Relaxed structures: In5AlN6

The amount of C in In5AlN6 was varied, by putting it in place of one N atom (site 3 of 3) in cells of 24 and 12 atoms. In each cell the atoms and the lattice relaxed.

In5AlN6 (P-4m2), relaxed in PBEsol (VASP):
{"group": "P-4m2", "cell": {"a": 3.449, "c": 14.678}, "sites": [["Al", "1c", 0.5, 0.5, 0.5], ["In", "1a", 0, 0, 0], ["In", "2e", 0, 0, 0.3498], ["In", "2f", 0.5, 0.5, 0.1749], ["N", "2g", 0, 0.5, 0.2623], ["N", "2g", 0, 0.5, 0.5619], ["N", "2g", 0, 0.5, 0.9126]]}

In5AlN6 (P-4m2), relaxed in rSCAN (GPAW):
{"group": "P-4m2", "cell": {"a": 3.445, "c": 14.697}, "sites": [["Al", "1c", 0.5, 0.5, 0.5], ["In", "1a", 0, 0, 0], ["In", "2e", 0, 0, 0.3496], ["In", "2f", 0.5, 0.5, 0.1747], ["N", "2g", 0, 0.5, 0.2621], ["N", "2g", 0, 0.5, 0.5621], ["N", "2g", 0, 0.5, 0.9127]]}

C substituting for N (site 3 of 3) in In5AlN6 (P-4m2), 8.33% C, spin-polarized, relaxed in PBEsol (VASP):
24
Lattice="-3.4332 3.4736 0 -3.4332 -3.4736 0 3.4332 0 14.8016" pbc="T T T"
N -5.15 0 1.268
N -1.717 0 1.279
In -1.717 -1.741 2.548
In -1.717 1.741 2.548
N -3.433 -1.737 3.839
N -3.433 1.737 3.839
In -3.437 0 5.134
In 0.004 0 5.134
C -5.15 0 6.493
N -1.717 0 6.484
Al -1.717 -1.702 7.429
Al -1.717 1.702 7.429
N 0 -1.737 8.377
N 0 1.737 8.377
In -3.447 0 9.654
In 0.014 0 9.654
N -1.717 0 10.941
N 1.717 0 10.963
In -1.717 -1.731 12.22
In -1.717 1.731 12.22
N 0 -1.737 13.513
N 0 1.737 13.513
In -3.436 0 14.784
In 0.003 0 14.784

C substituting for N (site 3 of 3) in In5AlN6 (P-4m2), 16.7% C, relaxed in PBEsol (VASP):
12
Lattice="3.3981 0 0 0 3.4767 0 0 0 15.0825" pbc="T T T"
N 1.699 0 1.268
In 1.699 1.738 2.542
N 0 1.738 3.847
In 0 0 5.148
C 1.699 0 6.599
Al 1.699 1.738 7.643
N 0 1.738 8.61
In 0 0 9.889
N 1.699 0 11.2
In 1.699 1.738 12.469
N 0 1.738 13.775
In 0 0 15.047

C substituting for N (site 3 of 3) in In5AlN6 (P-4m2), 16.7% C, relaxed in rSCAN (GPAW):
12
Lattice="3.3977 0 0 0 3.4784 0 0 0 15.0814" pbc="T T T"
N 1.699 0 1.266
In 1.699 1.739 2.539
N 0 1.739 3.843
In 0 0 5.143
C 1.699 0 6.607
Al 1.699 1.739 7.642
N 0 1.739 8.614
In 0 0 9.89
N 1.699 0 11.2
In 1.699 1.739 12.468
N 0 1.739 13.773
In 0 0 15.044
